Relaxed structures: LiBGeO4

Hydrostatic pressure was applied to LiBGeO4. The atoms and the lattice relaxed at each pressure.

LiBGeO4 (I-4), relaxed in rev-vdW-DF2 (CP2K):
{"group": "I-4", "cell": {"a": 4.528, "c": 6.957}, "sites": [["B", "2d", 0, 0.5, 0.75], ["Ge", "2a", 0, 0, 0], ["Li", "2b", 0, 0, 0.5], ["O", "8g", 0.1731, 0.7125, 0.8674]]}

LiBGeO4 (I-4), at 1.5 GPa, relaxed in PBEsol (VASP):
{"group": "I-4", "cell": {"a": 4.488, "c": 6.867}, "sites": [["B", "2d", 0, 0.5, 0.75], ["Ge", "2a", 0, 0, 0], ["Li", "2b", 0, 0, 0.5], ["O", "8g", 0.1744, 0.7125, 0.8674]]}

LiBGeO4 (I-4), at 1.5 GPa, relaxed in rev-vdW-DF2 (CP2K):
{"group": "I-4", "cell": {"a": 4.5, "c": 6.927}, "sites": [["B", "2d", 0, 0.5, 0.75], ["Ge", "2a", 0, 0, 0], ["Li", "2b", 0, 0, 0.5], ["O", "8g", 0.1761, 0.7124, 0.8671]]}

LiBGeO4 (I-4), at 3 GPa, relaxed in PBEsol (VASP):
{"group": "I-4", "cell": {"a": 4.466, "c": 6.835}, "sites": [["B", "2d", 0, 0.5, 0.75], ["Ge", "2a", 0, 0, 0], ["Li", "2b", 0, 0, 0.5], ["O", "8g", 0.1769, 0.7124, 0.8672]]}

LiBGeO4 (I-4), at 3 GPa, relaxed in rev-vdW-DF2 (CP2K):
{"group": "I-4", "cell": {"a": 4.476, "c": 6.897}, "sites": [["B", "2d", 0, 0.5, 0.75], ["Ge", "2a", 0, 0, 0], ["Li", "2b", 0, 0, 0.5], ["O", "8g", 0.1786, 0.7123, 0.867]]}

LiBGeO4 (I-4), at 6 GPa, relaxed in PBEsol (VASP):
{"group": "I-4", "cell": {"a": 4.426, "c": 6.774}, "sites": [["B", "2d", 0, 0.5, 0.75], ["Ge", "2a", 0, 0, 0], ["Li", "2b", 0, 0, 0.5], ["O", "8g", 0.1812, 0.7123, 0.8668]]}

LiBGeO4 (I-4), at 6 GPa, relaxed in rev-vdW-DF2 (CP2K):
{"group": "I-4", "cell": {"a": 4.436, "c": 6.837}, "sites": [["B", "2d", 0, 0.5, 0.75], ["Ge", "2a", 0, 0, 0], ["Li", "2b", 0, 0, 0.5], ["O", "8g", 0.1826, 0.7122, 0.8668]]}
